Relaxed structures: CoIrSb2O8

Biaxial strain was applied to CoIrSb2O8 in the (010) plane. Positive strain is tensile. Indices refer to the conventional cell of the ordered crystal (P-1). The atoms and the rest of the lattice relaxed, so that the only stress is the imposed one.

CoIrSb2O8 (P-1), relaxed in r2SCAN (VASP):
{"group": "P-1", "cell": {"a": 4.555, "b": 5.288, "c": 5.97, "alpha": 96.03, "beta": 110.21, "gamma": 91.35}, "sites": [["Co", "1h", 0.5, 0.5, 0.5], ["Ir", "1b", 0, 0, 0.5], ["O", "2i", 0.1168, 0.2985, 0.3772], ["O", "2i", 0.2835, 0.7939, 0.3841], ["O", "2i", 0.2903, 0.0619, 0.8357], ["O", "2i", 0.4852, 0.5461, 0.8052], ["Sb", "2i", 0.2767, 0.738, 0.0092]]}

CoIrSb2O8 (P-1), relaxed in PBEsol (VASP):
{"group": "P-1", "cell": {"a": 4.525, "b": 5.279, "c": 6.033, "alpha": 96.63, "beta": 110.16, "gamma": 90.91}, "sites": [["Co", "1h", 0.5, 0.5, 0.5], ["Ir", "1b", 0, 0, 0.5], ["O", "2i", 0.1243, 0.2958, 0.3847], ["O", "2i", 0.2831, 0.7907, 0.3916], ["O", "2i", 0.2924, 0.0611, 0.8304], ["O", "2i", 0.4896, 0.5476, 0.8052], ["Sb", "2i", 0.2703, 0.7392, 0.0085]]}

CoIrSb2O8 (P-1), -1.5% biaxial strain in the (010) plane, relaxed in r2SCAN (VASP):
{"group": "P-1", "cell": {"a": 4.487, "b": 5.349, "c": 5.88, "alpha": 95.77, "beta": 110.21, "gamma": 91.48}, "sites": [["Co", "1h", 0.5, 0.5, 0.5], ["Ir", "1b", 0, 0, 0.5], ["O", "2i", 0.1091, 0.3001, 0.3703], ["O", "2i", 0.2821, 0.0662, 0.843], ["O", "2i", 0.2886, 0.7948, 0.382], ["O", "2i", 0.4855, 0.5445, 0.8059], ["Sb", "2i", 0.2736, 0.7383, 0.0071]]}

CoIrSb2O8 (P-1), -1.5% biaxial strain in the (010) plane, relaxed in PBEsol (VASP):
{"group": "P-1", "cell": {"a": 4.457, "b": 5.333, "c": 5.942, "alpha": 96.27, "beta": 110.16, "gamma": 91.17}, "sites": [["Co", "1h", 0.5, 0.5, 0.5], ["Ir", "1b", 0, 0, 0.5], ["O", "2i", 0.1181, 0.2978, 0.3811], ["O", "2i", 0.285, 0.0649, 0.8371], ["O", "2i", 0.2887, 0.7927, 0.3907], ["O", "2i", 0.4896, 0.5468, 0.8057], ["Sb", "2i", 0.266, 0.7382, 0.0071]]}

CoIrSb2O8 (P-1), -0.75% biaxial strain in the (010) plane, relaxed in r2SCAN (VASP):
{"group": "P-1", "cell": {"a": 4.521, "b": 5.316, "c": 5.925, "alpha": 95.88, "beta": 110.21, "gamma": 91.43}, "sites": [["Co", "1h", 0.5, 0.5, 0.5], ["Ir", "1b", 0, 0, 0.5], ["O", "2i", 0.1129, 0.2994, 0.3737], ["O", "2i", 0.286, 0.7945, 0.3831], ["O", "2i", 0.2864, 0.0641, 0.8392], ["O", "2i", 0.4851, 0.5453, 0.8054], ["Sb", "2i", 0.2748, 0.738, 0.008]]}

CoIrSb2O8 (P-1), -0.75% biaxial strain in the (010) plane, relaxed in PBEsol (VASP):
{"group": "P-1", "cell": {"a": 4.491, "b": 5.304, "c": 5.988, "alpha": 96.44, "beta": 110.16, "gamma": 91.05}, "sites": [["Co", "1h", 0.5, 0.5, 0.5], ["Ir", "1b", 0, 0, 0.5], ["O", "2i", 0.1212, 0.2968, 0.3828], ["O", "2i", 0.2858, 0.7918, 0.3911], ["O", "2i", 0.2889, 0.063, 0.8336], ["O", "2i", 0.4894, 0.5472, 0.8054], ["Sb", "2i", 0.268, 0.7386, 0.0077]]}

CoIrSb2O8 (P-1), +0.75% biaxial strain in the (010) plane, relaxed in r2SCAN (VASP):
{"group": "P-1", "cell": {"a": 4.589, "b": 5.267, "c": 6.015, "alpha": 96.23, "beta": 110.21, "gamma": 91.22}, "sites": [["Co", "1h", 0.5, 0.5, 0.5], ["Ir", "1b", 0, 0, 0.5], ["O", "2i", 0.1208, 0.297, 0.3805], ["O", "2i", 0.281, 0.7928, 0.3854], ["O", "2i", 0.294, 0.0598, 0.8324], ["O", "2i", 0.4858, 0.5468, 0.8053], ["Sb", "2i", 0.2792, 0.7387, 0.0108]]}

CoIrSb2O8 (P-1), +0.75% biaxial strain in the (010) plane, relaxed in PBEsol (VASP):
{"group": "P-1", "cell": {"a": 4.559, "b": 5.256, "c": 6.078, "alpha": 96.84, "beta": 110.16, "gamma": 90.79}, "sites": [["Co", "1h", 0.5, 0.5, 0.5], ["Ir", "1b", 0, 0, 0.5], ["O", "2i", 0.1274, 0.2945, 0.3866], ["O", "2i", 0.2803, 0.7893, 0.3922], ["O", "2i", 0.2954, 0.0593, 0.8276], ["O", "2i", 0.4899, 0.548, 0.8051], ["Sb", "2i", 0.2727, 0.74, 0.0093]]}

CoIrSb2O8 (P-1), +1.5% biaxial strain in the (010) plane, relaxed in r2SCAN (VASP) (doubtful: two programs disagree under PBEsol):
{"group": "P-1", "cell": {"a": 4.624, "b": 5.249, "c": 6.06, "alpha": 96.48, "beta": 110.21, "gamma": 91.07}, "sites": [["Co", "1h", 0.5, 0.5, 0.5], ["Ir", "1b", 0, 0, 0.5], ["O", "2i", 0.1251, 0.2951, 0.3839], ["O", "2i", 0.2785, 0.7913, 0.3868], ["O", "2i", 0.297, 0.058, 0.8293], ["O", "2i", 0.4867, 0.5475, 0.8055], ["Sb", "2i", 0.2819, 0.7395, 0.0125]]}

CoIrSb2O8 (P-1), +1.5% biaxial strain in the (010) plane, relaxed in PBEsol (VASP) (doubtful: two programs disagree under PBEsol):
{"group": "P-1", "cell": {"a": 4.593, "b": 5.235, "c": 6.124, "alpha": 97.07, "beta": 110.16, "gamma": 90.67}, "sites": [["Co", "1h", 0.5, 0.5, 0.5], ["Ir", "1b", 0, 0, 0.5], ["O", "2i", 0.1304, 0.2933, 0.3886], ["O", "2i", 0.2777, 0.7879, 0.3928], ["O", "2i", 0.2978, 0.0577, 0.825], ["O", "2i", 0.4905, 0.5484, 0.8052], ["Sb", "2i", 0.2753, 0.7407, 0.0102]]}

CoIrSb2O8 (P-1), +1.5% biaxial strain in the (010) plane, other dimensions held, relaxed in r2SCAN (VASP):
{"group": "P-1", "cell": {"a": 4.624, "b": 5.289, "c": 6.06, "alpha": 96.12, "beta": 110.21, "gamma": 91.36}, "sites": [["Co", "1h", 0.5, 0.5, 0.5], ["Ir", "1b", 0, 0, 0.5], ["O", "2i", 0.1268, 0.2932, 0.384], ["O", "2i", 0.2762, 0.7899, 0.3859], ["O", "2i", 0.2975, 0.0565, 0.8292], ["O", "2i", 0.4857, 0.5464, 0.8051], ["Sb", "2i", 0.2838, 0.739, 0.0129]]}

CoIrSb2O8 (P-1), +1.5% biaxial strain in the (010) plane, other dimensions held, relaxed in PBEsol (VASP):
{"group": "P-1", "cell": {"a": 4.593, "b": 5.28, "c": 6.124, "alpha": 96.73, "beta": 110.16, "gamma": 90.93}, "sites": [["Co", "1h", 0.5, 0.5, 0.5], ["Ir", "1b", 0, 0, 0.5], ["O", "2i", 0.1329, 0.2905, 0.3882], ["O", "2i", 0.2748, 0.7862, 0.3924], ["O", "2i", 0.2985, 0.0559, 0.8249], ["O", "2i", 0.4888, 0.5466, 0.8046], ["Sb", "2i", 0.2771, 0.7401, 0.0104]]}
